Relaxed structures: Zr2CSn

The amount of Ga in Zr2CSn was varied, by putting it in place of one Sn atom in cells of 32 and 16 atoms. In each cell the atoms and the lattice relaxed.

Ga substituting for Sn in Zr2CSn (P63/mmc), 12.5% Ga, relaxed in r2SCAN (VASP):
{"group": "P-6m2", "cell": {"a": 6.746, "c": 14.589}, "sites": [["C", "2h", "1/3", "2/3", 0.2518], ["C", "6n", 0.3335, 0.1668, 0.2509], ["Ga", "1b", 0, 0, 0.5], ["Sn", "1e", "2/3", "1/3", 0], ["Sn", "3j", 0.1665, 0.333, 0], ["Sn", "3k", 0.0003, 0.5002, 0.5], ["Zr", "2g", 0, 0, 0.1651], ["Zr", "2i", "2/3", "1/3", 0.3359], ["Zr", "6n", 0.0005, 0.5003, 0.1656], ["Zr", "6n", 0.1652, 0.3305, 0.3367]]}

Ga substituting for Sn in Zr2CSn (P63/mmc), 12.5% Ga, relaxed in PBEsol (VASP):
{"group": "P-6m2", "cell": {"a": 6.67, "c": 14.529}, "sites": [["C", "2h", "1/3", "2/3", 0.2519], ["C", "6n", 0.3334, 0.1667, 0.2509], ["Ga", "1b", 0, 0, 0.5], ["Sn", "1e", "2/3", "1/3", 0], ["Sn", "3j", 0.1664, 0.3329, 0], ["Sn", "3k", 0.0002, 0.5001, 0.5], ["Zr", "2g", 0, 0, 0.1651], ["Zr", "2i", "2/3", "1/3", 0.336], ["Zr", "6n", 0.0005, 0.5003, 0.1655], ["Zr", "6n", 0.1654, 0.3307, 0.3368]]}

Ga substituting for Sn in Zr2CSn (P63/mmc), 25% Ga, relaxed in r2SCAN (VASP):
16
Lattice="3.3699 0 0 -1.6849 2.9184 0 0 0 28.9788" pbc="T T T"
C 0 0 0.039
Zr 0 1.946 1.287
Sn 1.685 0.973 3.704
Zr 0 1.946 6.122
C 0 0 7.373
Zr 1.685 0.973 8.622
Ga 0 1.946 10.867
Zr 1.685 0.973 13.112
C 0 0 14.361
Zr 0 1.946 15.612
Sn 1.685 0.973 18.03
Zr 0 1.946 20.447
C 0 0 21.696
Zr 1.685 0.973 22.945
Sn 0 1.946 25.356
Zr 1.685 0.973 27.768

Ga substituting for Sn in Zr2CSn (P63/mmc), 25% Ga, relaxed in PBEsol (VASP):
16
Lattice="3.333 0 0 -1.6665 2.8865 0 0 0 28.8497" pbc="T T T"
C 0 0 0.038
Zr 0 1.924 1.284
Sn 1.667 0.962 3.688
Zr 0 1.924 6.093
C 0 0 7.34
Zr 1.667 0.962 8.581
Ga 0 1.924 10.819
Zr 1.667 0.962 13.056
C 0 0 14.297
Zr 0 1.924 15.544
Sn 1.667 0.962 17.95
Zr 0 1.924 20.353
C 0 0 21.6
Zr 1.667 0.962 22.847
Sn 0 1.924 25.244
Zr 1.667 0.962 27.64
